Relaxed structures: W3MoO12

In W3MoO12, one W atom in 6 (site 3 of 3) was replaced by V, Nb or Ta. All runs used one cell of 32 atoms, in which the atoms and the lattice relaxed.

V substituting for W (site 3 of 3) in W3MoO12 (P4mm), 1 in 6, spin-polarized, relaxed in PBEsol (VASP):
{"group": "I4mm", "cell": {"a": 7.491, "c": 15.769}, "sites": [["Mo", "2a", 0, 0, 0.0194], ["Mo", "2a", 0, 0, 0.517], ["O", "2a", 0, 0, 0.1274], ["O", "2a", 0, 0, 0.3731], ["O", "2a", 0, 0, 0.6265], ["O", "2a", 0, 0, 0.8786], ["O", "4b", 0, 0.5, 0.1212], ["O", "4b", 0, 0.5, 0.3721], ["O", "8d", 0, 0.2482, 0.4991], ["O", "8d", 0, 0.2484, 0.2499], ["O", "8d", 0, 0.249, 0.7497], ["O", "8d", 0, 0.2497, 0.0007], ["V", "2a", 0, 0, 0.2699], ["W", "2a", 0, 0, 0.7681], ["W", "4b", 0, 0.5, 0.2339], ["W", "4b", 0, 0.5, 0.4842]]}

Nb substituting for W (site 3 of 3) in W3MoO12 (P4mm), 1 in 6, relaxed in PBEsol (VASP):
{"group": "I4mm", "cell": {"a": 7.556, "c": 15.768}, "sites": [["Mo", "2a", 0, 0, 0.0158], ["Mo", "2a", 0, 0, 0.5152], ["Nb", "2a", 0, 0, 0.2707], ["O", "2a", 0, 0, 0.1248], ["O", "2a", 0, 0, 0.3842], ["O", "2a", 0, 0, 0.6263], ["O", "2a", 0, 0, 0.8761], ["O", "4b", 0, 0.5, 0.1207], ["O", "4b", 0, 0.5, 0.3727], ["O", "8d", 0, 0.2489, 0.7481], ["O", "8d", 0, 0.2491, 0.9991], ["O", "8d", 0, 0.2502, 0.5017], ["O", "8d", 0, 0.2551, 0.2508], ["W", "2a", 0, 0, 0.7646], ["W", "4b", 0, 0.5, 0.2333], ["W", "4b", 0, 0.5, 0.485]]}

Ta substituting for W (site 3 of 3) in W3MoO12 (P4mm), 1 in 6, relaxed in PBEsol (VASP):
{"group": "I4mm", "cell": {"a": 7.564, "c": 15.718}, "sites": [["Mo", "2a", 0, 0, 0.0155], ["Mo", "2a", 0, 0, 0.514], ["O", "2a", 0, 0, 0.1255], ["O", "2a", 0, 0, 0.3847], ["O", "2a", 0, 0, 0.6259], ["O", "2a", 0, 0, 0.8762], ["O", "4b", 0, 0.5, 0.1207], ["O", "4b", 0, 0.5, 0.3727], ["O", "8d", 0, 0.2488, 0.9993], ["O", "8d", 0, 0.249, 0.7481], ["O", "8d", 0, 0.2507, 0.5019], ["O", "8d", 0, 0.2554, 0.2507], ["Ta", "2a", 0, 0, 0.269], ["W", "2a", 0, 0, 0.7641], ["W", "4b", 0, 0.5, 0.2338], ["W", "4b", 0, 0.5, 0.4855]]}
